Crystal record: Hf4RuRh3 (Amm2)

Hf4RuRh3 was derived from ZrRh (Cmcm) by replacing 25% of the Rh by Ru in an ordered pattern, then replacing Zr by Hf.

Structure relaxed by r2SCAN in our DFT code. Also run on that structure: the hybrid HSE06 (our DFT code). Relaxed separately: PBEsol (our DFT code) and the machine-learned potential PET-OMat-S.

Computing times, on virtual CPUs of a shared AMD EPYC server
Method | k-points | One run
r2SCAN (our DFT code) | 11×8×11 | 2.7 min on 2 CPUs
r2SCAN (VASP) | 11×8×11 | not given
PBEsol (our DFT code) | 11×8×11 | 2.7 min on 1 CPU
MS0 (VASP) | 11×8×11 | not given
r2SCAN+D3(BJ) (our DFT code) | 11×8×11 | 1.7 min on 2 CPUs
HSE06 (our DFT code) | 10×8×10 | 2.2 min on 16 CPUs
PET-OMat-S | n/a | under 1 s on 1 CPU
One run is the wall time to compute the 8-atom cell from scratch, at fixed geometry with those k-points, plus any analysis of its bands, orbitals and charges, which differs between methods.

HSE06 tends to make a metal's bands too wide and its moments too large, so a GGA is often nearer to measurement. The density of states is a broadened average over interpolated bands, and can be 20% or more from the value at the Fermi level itself.

Method | Formation energy (eV/atom) | Volume per atom (Å³) | Bulk modulus (GPa) | Density of states within 0.4 eV of E_F (states/eV per atom)
r2SCAN | −0.903 | 17.43 | n/a | 0.41
HSE06 | n/a | n/a | n/a | 0.32
PBEsol | −0.818 | 17.12 | n/a | 0.45
PET-OMat-S | −0.848 | 17.69 | 178 | n/a

It has no band gap in r2SCAN. It has none in HSE06 either.

At 0 K, PET-OMat-S finds no imaginary vibration in a supercell of 64 atoms.

Orthorhombic, Amm2 (No. 38), with a = 4.433 Å, b = 3.219 Å, c = 19.539 Å
Hf 2a (0, 0, 0.9411), 2b (1/2, 0, 0.0606), 2a (0, 0, 0.1916), 2b (1/2, 0, 0.8063)
Ru 2a (0, 0, 0.5583)
Rh 2b (1/2, 0, 0.4409), 2a (0, 0, 0.3313), 2b (1/2, 0, 0.6700)